Relaxed structures: BaZrPt4

In BaZrPt4, every Zr atom was replaced by Ti or Nb. Each began in the structure of BaZrPt4, and the atoms and the lattice relaxed within its symmetry.

BaNbPt4 (F-43m), held on the lattice of BaZrPt4, relaxed in PBEsol (VASP):
{"group": "F-43m", "cell": {"a": 7.676}, "sites": [["Ba", "4a", 0, 0, 0], ["Nb", "4c", 0.25, 0.25, 0.25], ["Pt", "16e", 0.1245, 0.1245, 0.6245]]}
